Crystal record: Mo2Pt2Cu (I4mm)

This crystal was derived from Mo2Ag2Cu (Fmm2; itself made from Ag by substitution) by replacing Ag by Pt.

Method
We optimised the atoms and lattice with plane-wave PBE in VASP, keeping the symmetry. For comparison we relaxed it with the machine-learned potential SevenNet-0 and r2SCAN (our DFT code).

Computing times, on virtual CPUs of a shared Intel Xeon (Granite Rapids) server
Method | k-points | One run
PBE (VASP) | 13×13×13 | not given
r2SCAN (our DFT code) | 13×13×13 | 2 min on 2 CPUs
SevenNet-0 | n/a | under 1 s on 1 CPU
One run is the wall time to compute the 5-atom cell from scratch, at fixed geometry with those k-points, plus any analysis of its bands, orbitals and charges, which differs between methods.

The density of states is a broadened average over interpolated bands, and can be 20% or more from the value at the Fermi level itself.

Structure
The crystal is tetragonal (I4mm). Its primitive cell in JSON:
{"lattice_angstrom": [[2.7368, 0.0, 0.0], [0.0, 0.0, -2.7368], [1.3684, 9.8734, 1.3684]], "species": ["Cu", "Mo", "Mo", "Pt", "Pt"], "fractional": [[0.0007, 0.9993, 0.9987], [0.1956, 0.8044, 0.6087], [0.4058, 0.5942, 0.1884], [0.5971, 0.4029, 0.8059], [0.8008, 0.1992, 0.3983]]}

Stability
At 0 K, SevenNet-0 finds it unstable, with imaginary vibration in a supercell of 80 atoms (down to 54i cm⁻¹).

Properties
Property | Method and value
Formation energy (eV/atom) | PBE gives −0.171, SevenNet-0 gives −0.200, r2SCAN gives −0.180
Volume per atom (Å³) | PBE gives 14.79, SevenNet-0 gives 14.79, r2SCAN gives 14.48
Bulk modulus (GPa) | SevenNet-0 gives 217
Density of states at E_F (states/eV per atom) | PBE gives 0.60, r2SCAN gives 0.53

It has no band gap in PBE, and the states at the Fermi level are mainly Mo d and Pt d. The force field EAM has no result, as it relaxes the crystal to another structure.